Crystal record: Mo4InGeC2 (P-6m2)

Mo4InGeC2 was derived from Mo4AlGeC2 (P-6m2) by replacing Al by In.

Method
Structure relaxed by r2SCAN in a DFT program. Relaxed separately: PBEsol.

Computing times, on virtual CPUs of a shared AMD EPYC server
Method | k-points | One run
r2SCAN | 14×14×3 | 48 s on 1 CPU
PBEsol | 14×14×3 | 31 s on 1 CPU
r2SCAN+SOC | 14×14×3 | 1.8 min on 1 CPU
HSE06 | 11×11×3 | 30 s on 6 CPUs
One run is the wall time to compute the 8-atom cell from scratch, at fixed geometry with those k-points, plus any analysis of its bands, orbitals and charges, which differs between methods.

The formation energy's elemental references include diamond-cubic C. The resistivity is only the part that phonons cause in a perfect, ordered crystal, by the Boltzmann equation with harmonic phonons and no thermal expansion. In tests, half of 74 compounds measured 1.1 to 2 times r2SCAN's value, or 1.2 to 2.1 times PBEsol's, in part from their defects. A quarter measured more, carbides often several times as much, and a few about a third less than was computed. With a mean free path under about 3 nm a real metal's resistivity begins to saturate. That is left out, and may be why PBEsol puts titanium's and vanadium's about 25% high. Vanadium's is 60% high in r2SCAN, which makes its coupling too strong. The mean over directions is the inverse of the mean conductivity, and is near a polycrystal's value.

Structure
Hexagonal, P-6m2 (No. 187), with a = 3.139 Å, c = 13.098 Å
C 2h (1/3, 2/3, 0.2629)
In 1e (2/3, 1/3, 0)
Ge 1b (0, 0, 1/2)
Mo 2i (2/3, 1/3, 0.3513), 2g (0, 0, 0.1814)

Properties
Property | r2SCAN | PBEsol
Formation energy (eV/atom) | −0.081 | −0.129
Volume per atom (Å³) | 13.97 | 13.70
Resistivity from phonons at 300 K (mean over directions), in μΩ cm | 40.9 | 32.6
Bulk modulus (GPa) | n/a | 208

It has no band gap in r2SCAN, and the states at the Fermi level are mainly Mo d. It has none in HSE06 either.

Stability
At 0 K, r2SCAN finds no imaginary vibration in a supercell of 400 atoms.